Computed properties of Ta4MnP (P4/mcc)

This crystal was modelled from Ta4FeP (P4/mcc) by replacing Fe by Mn.

How was it computed?
The geometry is from PBEsol (GPAW, 550 eV cutoff) under symmetry constraints. Single-point runs followed with the hybrid HSE06 (VASP). Values from the machine-learned potential MACE-MPA-0 follow a separate relaxation.

Computing times, on virtual CPUs of a shared Intel Xeon server
Method | k-points | One run
PBEsol (GPAW) | 6×6×7 | 1.9 min on 8 CPUs
r2SCAN (VASP) | 6×6×7 | not given
MS0 (VASP) | 6×6×7 | not given
HSE06 (VASP) | 6×6×6 | not given
MACE-MPA-0 | n/a | under 1 s on 1 CPU
PBEsol+DMFT (w2dynamics) | 8×6×6 | not given
One run is the wall time to compute the 12-atom cell from scratch, at fixed geometry with those k-points, plus any analysis of its bands, orbitals and charges, which differs between methods. HSE06 (VASP) takes its exact exchange from every second k-point along each axis. DMFT's k-points and times are for primitive cells, which can have fewer atoms, and one run covers its bands and all the iterations of its loop.

The properties listed below are for a state with no moment on Mn. The formation energy's elemental references include antiferromagnetic fcc Mn and orthorhombic P. HSE06 tends to make a metal's bands too wide and its moments too large, so a GGA is often nearer to measurement. The density of states is a broadened average over interpolated bands, and can be 20% or more from the value at the Fermi level itself.

Where are the atoms?
Tetragonal, P4/mcc (No. 124), with a = 6.099 Å, c = 5.006 Å
P 2c (1/2, 1/2, 1/4)
Mn 2a (0, 0, 1/4)
Ta 8m (0.159, 0.334, 0)

What is known of its stability?
At 0 K, MACE-MPA-0 finds no imaginary vibration in a supercell of 24 atoms.

What does the calculation predict?
Method | Formation energy (eV/atom) | Volume per atom (Å³) | Bulk modulus (GPa) | Density of states within 0.4 eV of E_F (states/eV per atom)
PBEsol | −0.400 | 15.52 | n/a | 0.94
HSE06 | n/a | n/a | n/a | 0.53
MACE-MPA-0 | −0.396 | 15.86 | 279 | n/a

It has no band gap in PBEsol, and the states at the Fermi level are mainly Ta d and Mn d. It has none in HSE06 either. Dynamical mean-field theory (PBEsol+DMFT in w2dynamics; U = 6 eV and J = 0.76 eV on Mn d; a static U of 2 eV on P p) describes the paramagnet at 600 K. Such results depend on U and J, and some true Mott insulators stay metals. The paramagnet is a Fermi liquid. It has a mass enhancement of 1.2 and no large unscreened d moment.